Relaxed structures: HfO2

In HfO2, every Hf atom was replaced by Nb, Mo or W. Each began in the structure of HfO2, and the atoms and the lattice relaxed within its symmetry.

HfO2 (P42/mnm), relaxed in PBEsol (GPAW):
{"group": "P4_2/mnm", "cell": {"a": 4.839, "c": 3.215}, "sites": [["Hf", "2a", 0, 0, 0], ["O", "4f", 0.195, 0.805, 0.5]]}

HfO2 (P42/mnm), relaxed in revPBE (our DFT code):
{"group": "P4_2/mnm", "cell": {"a": 4.908, "c": 3.25}, "sites": [["Hf", "2a", 0, 0, 0], ["O", "4f", 0.1946, 0.8054, 0.5]]}

NbO2 (P42/mnm), unstable to distortion according to a learned potential, relaxed in revPBE (our DFT code):
{"group": "P4_2/mnm", "cell": {"a": 4.985, "c": 2.931}, "sites": [["Nb", "2a", 0, 0, 0], ["O", "4f", 0.2105, 0.7895, 0.5]]}

MoO2 (P42/mnm), spin-polarized, relaxed in revPBE (our DFT code) (doubtful: the cells may be in different spin or electronic states, so their differences needn't come from the stated change):
{"group": "P4_2/mnm", "cell": {"a": 4.695, "c": 3.208}, "sites": [["Mo", "2a", 0, 0, 0], ["O", "4f", 0.1952, 0.8048, 0.5]]}

WO2 (P42/mnm), relaxed in revPBE (our DFT code):
{"group": "P4_2/mnm", "cell": {"a": 5.014, "c": 2.714}, "sites": [["O", "4f", 0.2192, 0.7808, 0.5], ["W", "2a", 0, 0, 0]]}

WO2 (P42/mnm), held on the lattice of HfO2, relaxed in PBEsol (GPAW):
{"group": "P4_2/mnm", "cell": {"a": 4.839, "c": 3.215}, "sites": [["O", "4f", 0.2032, 0.7968, 0.5], ["W", "2a", 0, 0, 0]]}

WO2 (P42/mnm), held on the lattice of HfO2, relaxed in revPBE (our DFT code):
{"group": "P4_2/mnm", "cell": {"a": 4.908, "c": 3.25}, "sites": [["O", "4f", 0.2042, 0.7958, 0.5], ["W", "2a", 0, 0, 0]]}

WO2 (P42/mnm), held on the lattice of HfO2, relaxed in r2SCAN (our DFT code):
{"group": "P4_2/mnm", "cell": {"a": 4.838, "c": 3.22}, "sites": [["O", "4f", 0.204, 0.796, 0.5], ["W", "2a", 0, 0, 0]]}

WO2 (P42/mnm), held on the lattice of HfO2, relaxed in PBE (SIESTA):
{"group": "P4_2/mnm", "cell": {"a": 4.868, "c": 3.242}, "sites": [["O", "4f", 0.2034, 0.7966, 0.5], ["W", "2a", 0, 0, 0]]}
